Relaxed structures: In3AlAs2Sb2

In In3AlAs2Sb2, a fraction x of the Sb atoms was replaced by P. Every composition used one cell of 8 atoms with 2 of these sites, and the atoms and the lattice relaxed.

In3AlAs2Sb2 (Cmm2), relaxed in PBEsol+D3(BJ) (VASP):
{"group": "Cmm2", "cell": {"a": 8.662, "b": 8.707, "c": 6.137}, "sites": [["Al", "2b", 0, 0.5, 0.9747], ["As", "4d", 0.2425, 0.5, 0.7593], ["In", "2a", 0, 0, 0.9908], ["In", "4c", 0.25, 0.25, 0.5178], ["Sb", "4e", 0, 0.2621, 0.2401]]}

In3AlAs2Sb2 (Cmm2), relaxed in r2SCAN+rVV10 (our DFT code):
{"group": "Cmm2", "cell": {"a": 8.742, "b": 8.791, "c": 6.203}, "sites": [["Al", "2b", 0, 0.5, 0.9775], ["As", "4d", 0.2411, 0.5, 0.7595], ["In", "2a", 0, 0, 0.9885], ["In", "4c", 0.25, 0.25, 0.5176], ["Sb", "4e", 0, 0.2611, 0.2399]]}

In3AlAs2Sb2 (Cmm2), relaxed in mBEEF (VASP):
{"group": "Cmm2", "cell": {"a": 8.789, "b": 8.828, "c": 6.233}, "sites": [["Al", "2b", 0, 0.5, 0.981], ["As", "4d", 0.2399, 0.5, 0.7598], ["In", "2a", 0, 0, 0.9861], ["In", "4c", 0.25, 0.25, 0.5161], ["Sb", "4e", 0, 0.2595, 0.2406]]}

In3AlAs2Sb2 (Cmm2), relaxed in HISS+SOC (our DFT code):
{"group": "Cmm2", "cell": {"a": 8.718, "b": 8.765, "c": 6.19}, "sites": [["Al", "2b", 0, 0.5, 0.9791], ["As", "4d", 0.2415, 0.5, 0.7587], ["In", "2a", 0, 0, 0.9878], ["In", "4c", 0.25, 0.25, 0.5172], ["Sb", "4e", 0, 0.26, 0.2407]]}

In3AlAs2Sb2 (Cmm2), relaxed in LDA (CP2K):
{"group": "Cmm2", "cell": {"a": 8.68, "b": 8.731, "c": 6.157}, "sites": [["Al", "2b", 0, 0.5, 0.9787], ["As", "4d", 0.2413, 0.5, 0.7592], ["In", "2a", 0, 0, 0.9887], ["In", "4c", 0.25, 0.25, 0.5172], ["Sb", "4e", 0, 0.2608, 0.2399]]}

In3AlAs2SbP (Cm), relaxed in HSE06 (our DFT code):
{"group": "Cm", "cell": {"a": 8.577, "b": 8.56, "c": 6.053, "beta": 90.39}, "sites": [["Al", "2a", 0.0158, 0.5, 0.9956], ["As", "4b", 0.4996, 0.2396, 0.7604], ["In", "2a", 0.4875, 0.5, 0.9975], ["In", "4b", 0.2476, 0.2605, 0.5039], ["P", "2a", 0.2407, 0.5, 0.2404], ["Sb", "2a", 0.2617, 0, 0.2379]]}

In3AlAs2SbP (Cm), relaxed in PBEsol (our DFT code):
{"group": "Cm", "cell": {"a": 8.546, "b": 8.533, "c": 6.033, "beta": 90.34}, "sites": [["Al", "2a", 0.017, 0.5, 0.9952], ["As", "4b", 0.499, 0.2396, 0.7605], ["In", "2a", 0.4875, 0.5, 0.9974], ["In", "4b", 0.2471, 0.2605, 0.5039], ["P", "2a", 0.2411, 0.5, 0.2411], ["Sb", "2a", 0.2621, 0, 0.2374]]}

In3AlAs2SbP (Cm), relaxed in r2SCAN (our DFT code):
{"group": "Cm", "cell": {"a": 8.581, "b": 8.565, "c": 6.056, "beta": 90.39}, "sites": [["Al", "2a", 0.0159, 0.5, 0.9952], ["As", "4b", 0.4996, 0.2393, 0.7607], ["In", "2a", 0.4875, 0.5, 0.9973], ["In", "4b", 0.2476, 0.2606, 0.5042], ["P", "2a", 0.2404, 0.5, 0.24], ["Sb", "2a", 0.2619, 0, 0.2378]]}

In3AlAs2SbP (Cm), relaxed in PBEsol+D3(BJ) (VASP):
{"group": "Cm", "cell": {"a": 8.466, "b": 8.449, "c": 5.975, "beta": 90.38}, "sites": [["Al", "2a", 0.0178, 0.5, 0.9951], ["As", "4b", 0.4987, 0.2396, 0.7604], ["In", "2a", 0.4872, 0.5, 0.9976], ["In", "4b", 0.2468, 0.2606, 0.504], ["P", "2a", 0.2414, 0.5, 0.2416], ["Sb", "2a", 0.2624, 0, 0.2369]]}

In3AlAs2SbP (Cm), relaxed in r2SCAN+rVV10 (our DFT code):
{"group": "Cm", "cell": {"a": 8.548, "b": 8.531, "c": 6.033, "beta": 90.4}, "sites": [["Al", "2a", 0.016, 0.5, 0.9951], ["As", "4b", 0.4995, 0.2394, 0.7606], ["In", "2a", 0.4874, 0.5, 0.9972], ["In", "4b", 0.2475, 0.2606, 0.5043], ["P", "2a", 0.2405, 0.5, 0.2402], ["Sb", "2a", 0.2619, 0, 0.2377]]}

In3AlAs2SbP (Cm), relaxed in mBEEF (VASP):
{"group": "Cm", "cell": {"a": 8.579, "b": 8.561, "c": 6.052, "beta": 90.38}, "sites": [["Al", "2a", 0.016, 0.5, 0.9972], ["As", "4b", 0.4993, 0.2386, 0.7606], ["In", "2a", 0.4886, 0.5, 0.9953], ["In", "4b", 0.2473, 0.26, 0.5041], ["P", "2a", 0.241, 0.5, 0.2397], ["Sb", "2a", 0.261, 0, 0.2383]]}

In3AlAs2SbP (Cm), relaxed in HISS+SOC (our DFT code):
{"group": "Cm", "cell": {"a": 8.524, "b": 8.507, "c": 6.015, "beta": 90.37}, "sites": [["Al", "2a", 0.0154, 0.5, 0.9956], ["As", "4b", 0.4997, 0.2402, 0.7598], ["In", "2a", 0.4875, 0.5, 0.9974], ["In", "4b", 0.2479, 0.2606, 0.504], ["P", "2a", 0.2412, 0.5, 0.241], ["Sb", "2a", 0.2609, 0, 0.2386]]}

In3AlAs2SbP (Cm), relaxed in LDA (CP2K):
{"group": "Cm", "cell": {"a": 8.482, "b": 8.472, "c": 5.991, "beta": 90.3}, "sites": [["Al", "2a", 0.0162, 0.5, 0.9958], ["As", "4b", 0.4991, 0.2394, 0.7606], ["In", "2a", 0.4879, 0.5, 0.9971], ["In", "4b", 0.2475, 0.2605, 0.5038], ["P", "2a", 0.2409, 0.5, 0.2408], ["Sb", "2a", 0.2619, 0, 0.2376]]}

In3AlAs2P2 (Cmm2), relaxed in PBEsol+D3(BJ) (VASP):
{"group": "Cmm2", "cell": {"a": 8.213, "b": 8.241, "c": 5.822}, "sites": [["Al", "2b", 0, 0.5, 0.9886], ["As", "4e", 0, 0.2619, 0.2389], ["In", "2a", 0, 0, 0.9949], ["In", "4c", 0.25, 0.25, 0.5088], ["P", "4d", 0.24, 0.5, 0.7605]]}

In3AlAs2P2 (Cmm2), relaxed in mBEEF (VASP):
{"group": "Cmm2", "cell": {"a": 8.303, "b": 8.323, "c": 5.918}, "sites": [["Al", "2b", 0, 0.5, 0.9901], ["As", "4e", 0, 0.2616, 0.2388], ["In", "2a", 0, 0, 0.9942], ["In", "4c", 0.25, 0.25, 0.5079], ["P", "4d", 0.2389, 0.5, 0.7612]]}

In3AlAs2P2 (Cmm2), relaxed in HISS+SOC (our DFT code):
{"group": "Cmm2", "cell": {"a": 8.265, "b": 8.292, "c": 5.858}, "sites": [["Al", "2b", 0, 0.5, 0.99], ["As", "4e", 0, 0.2609, 0.2395], ["In", "2a", 0, 0, 0.9945], ["In", "4c", 0.25, 0.25, 0.5083], ["P", "4d", 0.2401, 0.5, 0.76]]}
